Relaxed structures: Cd3S2Se

In Cd3S2Se, every Cd atom was replaced by Zn or Hg. Each began in the structure of Cd3S2Se, and the atoms and the lattice relaxed within its symmetry.

Cd3S2Se (P31m), relaxed in r2SCAN:
{"group": "P31m", "cell": {"a": 7.311, "c": 6.871}, "sites": [["Cd", "1a", 0, 0, 0.004], ["Cd", "2b", "1/3", "2/3", 0.9878], ["Cd", "3c", 0, 0.6766, 0.5074], ["S", "1a", 0, 0, 0.3757], ["S", "3c", 0, 0.67, 0.8783], ["Se", "2b", "1/3", "2/3", 0.3748]]}

Zn3S2Se (P31m), relaxed in r2SCAN:
{"group": "P31m", "cell": {"a": 6.703, "c": 6.354}, "sites": [["S", "1a", 0, 0, 0.3749], ["S", "3c", 0, 0.6702, 0.8765], ["Se", "2b", "1/3", "2/3", 0.3743], ["Zn", "1a", 0, 0, 0.0052], ["Zn", "2b", "1/3", "2/3", 0.9884], ["Zn", "3c", 0, 0.6782, 0.509]]}

Hg3S2Se (P31m), relaxed in r2SCAN:
{"group": "P31m", "cell": {"a": 7.362, "c": 6.952}, "sites": [["Hg", "1a", 0, 0, 0.0053], ["Hg", "2b", "1/3", "2/3", 0.9875], ["Hg", "3c", 0, 0.6762, 0.5082], ["S", "1a", 0, 0, 0.3755], ["S", "3c", 0, 0.67, 0.8779], ["Se", "2b", "1/3", "2/3", 0.374]]}

Hg3S2Se (P31m), held on the lattice of Cd3S2Se, relaxed in r2SCAN:
{"group": "P31m", "cell": {"a": 7.311, "c": 6.872}, "sites": [["Hg", "1a", 0, 0, 0.0049], ["Hg", "2b", "1/3", "2/3", 0.9864], ["Hg", "3c", 0, 0.6762, 0.5078], ["S", "1a", 0, 0, 0.376], ["S", "3c", 0, 0.6701, 0.8788], ["Se", "2b", "1/3", "2/3", 0.3742]]}
